Crystal record: Sc2InGaAl2N6 (C2)

This crystal was derived from ScInAlN3 (Imm2; itself made from ScN by substitution) by replacing 50% of the In by Ga in an ordered pattern.

How was it computed?
The geometry is from PBEsol (VASP, 520 eV cutoff) under symmetry constraints. Values from the machine-learned potential PET-OMAD-S follow a separate relaxation.

Computing times, on virtual CPUs of a shared server
Method | k-points | One run
PBEsol (VASP) | 6×6×5 | 3.2 min on 2 CPUs
PET-OMAD-S | n/a | under 1 s on 1 CPU
One run is the wall time to compute the 12-atom cell from scratch, at fixed geometry with those k-points, plus any analysis of its bands, orbitals and charges, which differs between methods.

Where are the atoms?
{"space_group": "C2 (No. 5)", "abc_angstrom": [5.346, 9.169, 5.343], "angles": [90, 110.04, 90], "sites": [["N", "4c", 0.2419, 0.8327, 0.2458], ["N", "4c", 0.2446, 0.4837, 0.2463], ["N", "4c", 0.2611, 0.1793, 0.2394], ["Al", "2b", 0, 0.8319, 0.5], ["Al", "2a", 0, 0.3361, 0], ["Sc", "2a", 0, 0.0018, 0], ["Sc", "2b", 0, 0.4992, 0.5], ["Ga", "2a", 0, 0.6755, 0], ["In", "2b", 0, 0.1639, 0.5]]}

Sc has 6 N at 2.15 to 2.25 Å; Al has 6 N at 2.02 to 2.21 Å; In has 6 N at 2.20 to 2.29 Å.

What does the calculation predict?
Property | PBEsol | PET-OMAD-S
Band gap (eV) | 1.73 | n/a
Formation energy (eV/atom) | −1.054 | −1.055
Volume per atom (Å³) | 10.25 | 10.21
Bulk modulus (GPa) | n/a | 213
Harmonic-mean electron mass (m_e) | 0.525 | n/a
Harmonic-mean hole mass (m_e) | 0.55 | n/a

In PBEsol the gap is indirect; the valence edge is mainly N p; the conduction edge is mainly Sc d.

What is known of its stability?
At 0 K, PET-OMAD-S finds no imaginary vibration at the zone centre. Its PBEsol energy of mixing from ScInAlN3 and ScGaAlN3 in the Imm2 structure is +8 meV/atom.